Relaxed structures: CaIrNiP2

Films of CaIrNiP2 with (100) faces were cut to different thicknesses. Each has the bulk's composition, and bare surfaces. The in-plane lattice was held at the bulk's, and all atoms relaxed.

CaIrNiP2 (I-4m2), relaxed in r2SCAN+rVV10 (our DFT code):
{"group": "I-4m2", "cell": {"a": 3.956, "c": 9.532}, "sites": [["Ca", "2a", 0, 0, 0], ["Ir", "2d", 0, 0.5, 0.75], ["Ni", "2c", 0, 0.5, 0.25], ["P", "4e", 0, 0, 0.3805]]}

CaIrNiP2 (I-4m2), relaxed in optB88-vdW (SIESTA):
{"group": "I-4m2", "cell": {"a": 4.027, "c": 9.649}, "sites": [["Ca", "2a", 0, 0, 0], ["Ir", "2d", 0, 0.5, 0.75], ["Ni", "2c", 0, 0.5, 0.25], ["P", "4e", 0, 0, 0.3795]]}

The (100) surface of CaIrNiP2 (I-4m2), 3.9 Å film, relaxed in r2SCAN (our DFT code):
10
Lattice="9.553 0 0 0 3.9713 0 0 0 14.9719" pbc="T T F"
P 8.395 1.986 6.185
Ni 7.52 0 6.465
P 1.292 1.986 6.54
Ca 4.49 1.986 6.459
Ir 2.185 0 6.997
Ir 6.962 1.986 7.975
P 6.068 0 8.432
Ca 9.267 0 8.513
Ni 2.743 1.986 8.507
P 3.619 0 8.787

The (100) surface of CaIrNiP2 (I-4m2), 3.9 Å film, relaxed in PBEsol (our DFT code):
10
Lattice="9.514 0 0 0 3.9447 0 0 0 14.9719" pbc="T T F"
P 8.402 1.972 6.19
Ni 7.495 0 6.454
Ca 4.467 1.972 6.464
P 1.247 1.972 6.557
Ir 2.174 0 7.01
Ir 6.931 1.972 7.962
P 6.004 0 8.415
Ca 9.224 0 8.508
Ni 2.738 1.972 8.518
P 3.645 0 8.782

The (100) surface of CaIrNiP2 (I-4m2), 3.9 Å film, relaxed in r2SCAN+rVV10 (our DFT code):
10
Lattice="9.5315 0 0 0 3.9559 0 0 0 14.9719" pbc="T T F"
P 8.382 1.978 6.19
Ca 4.489 1.978 6.449
Ni 7.496 0 6.472
P 1.277 1.978 6.529
Ir 2.184 0 6.987
Ir 6.95 1.978 7.985
P 6.043 0 8.443
Ca 9.255 0 8.523
Ni 2.731 1.978 8.5
P 3.616 0 8.782

The (100) surface of CaIrNiP2 (I-4m2), 3.9 Å film, relaxed in optB88-vdW (SIESTA):
10
Lattice="9.6482 0 0 0 4.0269 0 0 0 14.9719" pbc="T T F"
P 8.407 2.013 6.135
P 1.342 2.013 6.429
Ni 7.534 0 6.486
Ca 4.596 2.013 6.537
Ir 2.242 0 6.926
Ir 7.066 2.013 8.046
Ca 9.421 0 8.435
P 6.166 0 8.543
Ni 2.71 2.013 8.486
P 3.583 0 8.837

The (100) surface of CaIrNiP2 (I-4m2), 5.9 Å film, relaxed in r2SCAN (our DFT code):
15
Lattice="9.553 0 0 0 3.9713 0 0 0 16.9438" pbc="T T F"
P 1.18 1.986 6.307
P 8.346 1.986 6.344
Ca 4.669 1.986 6.389
Ir 2.23 0 6.66
Ni 7.413 0 6.774
Ca 0.035 0 8.472
P 3.587 0 8.472
P 5.952 0 8.472
Ni 2.519 1.986 8.472
Ir 7.101 1.986 8.472
Ni 7.413 0 10.17
Ir 2.23 0 10.284
P 1.18 1.986 10.637
Ca 4.669 1.986 10.555
P 8.346 1.986 10.6

The (100) surface of CaIrNiP2 (I-4m2), 5.9 Å film, relaxed in PBEsol (our DFT code):
15
Lattice="9.514 0 0 0 3.9447 0 0 0 16.9438" pbc="T T F"
P 1.154 1.972 6.315
P 8.319 1.972 6.347
Ca 4.666 1.972 6.422
Ir 2.217 0 6.665
Ni 7.38 0 6.773
Ca 0.035 0 8.472
P 3.582 0 8.472
P 5.925 0 8.472
Ni 2.495 1.972 8.472
Ir 7.091 1.972 8.472
Ni 7.38 0 10.17
Ir 2.217 0 10.278
Ca 4.666 1.972 10.522
P 1.154 1.972 10.629
P 8.319 1.972 10.597

The (100) surface of CaIrNiP2 (I-4m2), 5.9 Å film, relaxed in r2SCAN+rVV10 (our DFT code):
15
Lattice="9.5315 0 0 0 3.9559 0 0 0 16.9438" pbc="T T F"
P 1.167 1.978 6.306
P 8.331 1.978 6.344
Ca 4.667 1.978 6.385
Ir 2.226 0 6.665
Ni 7.393 0 6.775
Ca 0.034 0 8.472
P 3.587 0 8.472
P 5.931 0 8.472
Ni 2.516 1.978 8.472
Ir 7.086 1.978 8.472
Ni 7.393 0 10.169
Ir 2.226 0 10.279
P 1.167 1.978 10.638
Ca 4.667 1.978 10.559
P 8.331 1.978 10.6

The (100) surface of CaIrNiP2 (I-4m2), 5.9 Å film, relaxed in optB88-vdW (SIESTA):
15
Lattice="9.6482 0 0 0 4.0269 0 0 0 16.9438" pbc="T T F"
P 1.203 2.013 6.262
P 8.4 2.013 6.275
Ca 4.737 2.013 6.423
Ir 2.265 0 6.625
Ni 7.469 0 6.735
Ca 0.037 0 8.472
P 3.609 0 8.472
P 6.026 0 8.472
Ni 2.515 2.013 8.472
Ir 7.202 2.013 8.472
Ni 7.469 0 10.208
Ir 2.265 0 10.319
Ca 4.737 2.013 10.52
P 1.203 2.013 10.682
P 8.4 2.013 10.669

The (100) surface of CaIrNiP2 (I-4m2), 7.9 Å film, relaxed in r2SCAN (our DFT code):
20
Lattice="9.553 0 0 0 3.9713 0 0 0 18.9158" pbc="T T F"
P 8.382 1.986 6.28
P 1.197 1.986 6.374
Ca 4.596 1.986 6.39
Ir 2.223 0 6.73
Ni 7.46 0 6.693
P 5.944 0 8.37
Ir 7.13 1.986 8.359
Ca 0.029 0 8.494
P 3.59 0 8.517
Ni 2.438 1.986 8.581
Ni 7.214 0 10.335
Ca 4.806 1.986 10.422
P 8.366 1.986 10.399
P 1.168 1.986 10.546
Ir 2.353 0 10.556
Ni 2.683 1.986 12.223
Ir 6.999 1.986 12.186
P 5.973 0 12.542
Ca 9.373 0 12.526
P 3.606 0 12.635

The (100) surface of CaIrNiP2 (I-4m2), 7.9 Å film, relaxed in PBEsol (our DFT code):
20
Lattice="9.514 0 0 0 3.9447 0 0 0 18.9158" pbc="T T F"
P 8.348 1.972 6.294
P 1.175 1.972 6.391
Ca 4.589 1.972 6.416
Ir 2.213 0 6.737
Ni 7.421 0 6.703
P 5.916 0 8.379
Ir 7.113 1.972 8.374
Ca 0.031 0 8.502
P 3.585 0 8.52
Ni 2.422 1.972 8.58
Ni 7.179 0 10.336
Ca 4.788 1.972 10.414
P 8.342 1.972 10.396
Ir 2.356 0 10.541
P 1.159 1.972 10.536
Ni 2.664 1.972 12.213
Ir 6.97 1.972 12.179
P 5.932 0 12.525
Ca 9.347 0 12.5
P 3.591 0 12.622

The (100) surface of CaIrNiP2 (I-4m2), 7.9 Å film, relaxed in r2SCAN+rVV10 (our DFT code):
20
Lattice="9.5315 0 0 0 3.9559 0 0 0 18.9158" pbc="T T F"
P 8.36 1.978 6.286
P 1.186 1.978 6.374
Ca 4.598 1.978 6.383
Ir 2.219 0 6.732
Ni 7.433 0 6.702
P 5.925 0 8.38
Ir 7.116 1.978 8.372
Ca 0.029 0 8.494
P 3.59 0 8.515
Ni 2.434 1.978 8.581
Ni 7.2 0 10.335
Ca 4.795 1.978 10.422
P 8.356 1.978 10.401
Ir 2.351 0 10.544
P 1.159 1.978 10.536
Ni 2.668 1.978 12.214
Ir 6.985 1.978 12.184
P 5.952 0 12.542
Ca 9.364 0 12.532
P 3.595 0 12.63

The (100) surface of CaIrNiP2 (I-4m2), 7.9 Å film, relaxed in optB88-vdW (SIESTA):
20
Lattice="9.6482 0 0 0 4.0269 0 0 0 18.9158" pbc="T T F"
P 8.436 2.013 6.184
P 1.226 2.013 6.321
Ca 4.657 2.013 6.411
Ni 7.513 0 6.633
Ir 2.27 0 6.693
Ir 7.21 2.013 8.325
P 6.006 0 8.363
Ca 0.029 0 8.461
P 3.619 0 8.53
Ni 2.45 2.013 8.564
Ni 7.274 0 10.351
P 8.443 2.013 10.386
Ca 4.854 2.013 10.455
Ir 2.386 0 10.59
P 1.182 2.013 10.552
Ir 7.094 2.013 12.223
Ni 2.689 2.013 12.282
Ca 9.482 0 12.505
P 6.05 0 12.594
P 3.612 0 12.732

The (100) surface of CaIrNiP2 (I-4m2), 9.9 Å film, relaxed in r2SCAN (our DFT code):
25
Lattice="9.553 0 0 0 3.9713 0 0 0 20.8877" pbc="T T F"
P 1.197 1.986 6.325
Ca 4.64 1.986 6.348
P 8.345 1.986 6.314
Ir 2.23 0 6.669
Ni 7.401 0 6.739
P 3.618 0 8.44
P 5.944 0 8.445
Ir 7.119 1.986 8.422
Ca 0.015 0 8.458
Ni 2.467 1.986 8.506
Ir 2.389 0 10.444
Ni 7.202 0 10.444
P 1.14 1.986 10.444
Ca 4.804 1.986 10.444
P 8.374 1.986 10.444
Ca 0.015 0 12.429
P 3.618 0 12.448
P 5.944 0 12.443
Ni 2.467 1.986 12.382
Ir 7.119 1.986 12.465
Ni 7.401 0 14.148
Ir 2.23 0 14.219
Ca 4.64 1.986 14.54
P 1.197 1.986 14.563
P 8.345 1.986 14.574

The (100) surface of CaIrNiP2 (I-4m2), 9.9 Å film, relaxed in PBEsol (our DFT code):
25
Lattice="9.514 0 0 0 3.9447 0 0 0 20.8877" pbc="T T F"
P 1.163 1.972 6.348
P 8.322 1.972 6.337
Ca 4.631 1.972 6.387
Ir 2.211 0 6.685
Ni 7.372 0 6.755
P 3.61 0 8.449
Ir 7.102 1.972 8.442
Ca 0.017 0 8.48
P 5.914 0 8.456
Ni 2.452 1.972 8.516
Ir 2.389 0 10.444
Ni 7.164 0 10.444
P 1.136 1.972 10.444
Ca 4.785 1.972 10.444
P 8.351 1.972 10.444
Ca 0.017 0 12.407
P 3.61 0 12.438
P 5.914 0 12.432
Ni 2.452 1.972 12.372
Ir 7.102 1.972 12.446
Ni 7.372 0 14.132
Ir 2.211 0 14.202
P 1.163 1.972 14.54
Ca 4.631 1.972 14.501
P 8.322 1.972 14.551

The (100) surface of CaIrNiP2 (I-4m2), 9.9 Å film, relaxed in r2SCAN+rVV10 (our DFT code):
25
Lattice="9.5315 0 0 0 3.9559 0 0 0 20.8877" pbc="T T F"
P 1.182 1.978 6.331
Ca 4.639 1.978 6.349
P 8.329 1.978 6.321
Ir 2.223 0 6.679
Ni 7.382 0 6.749
P 3.616 0 8.445
Ir 7.105 1.978 8.434
Ca 0.015 0 8.466
P 5.924 0 8.45
Ni 2.462 1.978 8.515
Ir 2.387 0 10.444
Ni 7.183 0 10.444
P 1.135 1.978 10.444
Ca 4.793 1.978 10.444
P 8.362 1.978 10.444
Ca 0.015 0 12.421
P 3.616 0 12.443
P 5.924 0 12.437
Ni 2.462 1.978 12.373
Ir 7.105 1.978 12.454
Ni 7.382 0 14.139
Ir 2.223 0 14.209
Ca 4.639 1.978 14.539
P 1.182 1.978 14.556
P 8.329 1.978 14.567

The (100) surface of CaIrNiP2 (I-4m2), 9.9 Å film, relaxed in optB88-vdW (SIESTA):
25
Lattice="9.6482 0 0 0 4.0269 0 0 0 20.8877" pbc="T T F"
P 1.234 2.013 6.245
P 8.38 2.013 6.21
Ca 4.717 2.013 6.356
Ir 2.28 0 6.607
Ni 7.437 0 6.669
Ca 0.014 0 8.404
P 3.647 0 8.425
P 6.014 0 8.437
Ir 7.21 2.013 8.391
Ni 2.48 2.013 8.471
Ir 2.402 0 10.444
Ni 7.269 0 10.444
P 1.148 2.013 10.444
Ca 4.85 2.013 10.444
P 8.461 2.013 10.444
Ni 2.48 2.013 12.417
Ca 0.014 0 12.484
P 3.647 0 12.463
P 6.014 0 12.45
Ir 7.21 2.013 12.497
Ni 7.437 0 14.219
Ir 2.28 0 14.281
Ca 4.717 2.013 14.532
P 1.234 2.013 14.643
P 8.38 2.013 14.678
